Relaxed structures: Ir4Ni2Pd3

In Ir4Ni2Pd3, every Ir atom was replaced by Co, Ru, Rh or Pt. Each began in the structure of Ir4Ni2Pd3, and the atoms and the lattice relaxed within its symmetry.

Co4Ni2Pd3 (Immm), spin-polarized, relaxed in PBEsol:
{"group": "Immm", "cell": {"a": 3.489, "b": 7.802, "c": 7.911}, "sites": [["Co", "8l", 0, 0.328, 0.3218], ["Ni", "4i", 0, 0, 0.3211], ["Pd", "2a", 0, 0, 0], ["Pd", "4g", 0, 0.333, 0]]}

Ru4Ni2Pd3 (Immm), relaxed in PBEsol:
{"group": "Immm", "cell": {"a": 3.676, "b": 7.905, "c": 8.127}, "sites": [["Ni", "4i", 0, 0, 0.3257], ["Pd", "2a", 0, 0, 0], ["Pd", "4g", 0, 0.3351, 0], ["Ru", "8l", 0, 0.3346, 0.3257]]}

Rh4Ni2Pd3 (Immm), spin-polarized, relaxed in PBEsol:
{"group": "Immm", "cell": {"a": 3.737, "b": 7.975, "c": 8.035}, "sites": [["Ni", "4i", 0, 0, 0.3298], ["Pd", "2a", 0, 0, 0], ["Pd", "4g", 0, 0.3373, 0], ["Rh", "8l", 0, 0.3343, 0.3287]]}

Pt4Ni2Pd3 (Immm), spin-polarized, relaxed in PBEsol:
{"group": "Immm", "cell": {"a": 3.8, "b": 8.133, "c": 8.133}, "sites": [["Ni", "4g", 0, 0.3339, 0], ["Pd", "2a", 0, 0, 0], ["Pd", "4i", 0, 0, 0.3399], ["Pt", "8l", 0, 0.3296, 0.3337]]}

Co4Ni2Pd3 (Immm), held on the lattice of Ir4Ni2Pd3, spin-polarized, relaxed in r2SCAN:
{"group": "Immm", "cell": {"a": 3.764, "b": 8.002, "c": 8.166}, "sites": [["Co", "8l", 0, 0.3228, 0.3203], ["Ni", "4i", 0, 0, 0.321], ["Pd", "2a", 0, 0, 0], ["Pd", "4g", 0, 0.3334, 0]]}

Co4Ni2Pd3 (Immm), held on the lattice of Ir4Ni2Pd3, spin-polarized, relaxed in PBEsol:
{"group": "Immm", "cell": {"a": 3.753, "b": 7.965, "c": 8.105}, "sites": [["Co", "8l", 0, 0.3256, 0.3215], ["Ni", "4i", 0, 0, 0.3212], ["Pd", "2a", 0, 0, 0], ["Pd", "4g", 0, 0.3327, 0]]}
